Relaxed structures: La2O3

The amount of F in strained La2O3 was varied, by putting it in place of one O atom (6-fold site) in cells of 30, 15 and 10 atoms. In each cell the atoms and the lattice normal to the strained plane relaxed.

F substituting for O (6-fold site) in La2O3 (P-3m1), under -1% of biaxial strain in the (0001) plane, 5.56% F, relaxed in PBEsol (Quantum ESPRESSO):
{"group": "P-31m", "cell": {"a": 6.695, "c": 12.275}, "sites": [["F", "1a", 0, 0, 0], ["La", "6k", 0, 0.3328, 0.6226], ["La", "6k", 0, 0.3465, 0.1258], ["O", "1b", 0, 0, 0.5], ["O", "2c", "1/3", "2/3", 0], ["O", "2d", "1/3", "2/3", 0.5], ["O", "6k", 0, 0.3218, 0.8246], ["O", "6k", 0, 0.3345, 0.3212]]}

F substituting for O (6-fold site) in La2O3 (P-3m1), under -1% of biaxial strain in the (0001) plane, 11.1% F, spin-polarized, relaxed in PBEsol (Quantum ESPRESSO):
{"group": "R-3", "cell": {"a": 6.695, "c": 18.434}, "sites": [["F", "3a", 0, 0, 0], ["La", "18f", 0.0063, 0.353, 0.0845], ["O", "6c", 0, 0, 0.3325], ["O", "18f", 0.0063, 0.3199, 0.8835]]}

F substituting for O (6-fold site) in La2O3 (P-3m1), under -1% of biaxial strain in the (0001) plane, 16.7% F, relaxed in PBEsol (Quantum ESPRESSO):
10
Lattice="3.8656 0 0 -1.9328 3.3477 0 0 0 12.4159" pbc="T T T"
F 0 0 0
La 0 2.232 1.663
O 1.933 1.116 2.141
O 0 2.232 3.988
La 1.933 1.116 4.704
O 0 0 6.208
La 0 2.232 7.712
O 1.933 1.116 8.428
O 0 2.232 10.275
La 1.933 1.116 10.753
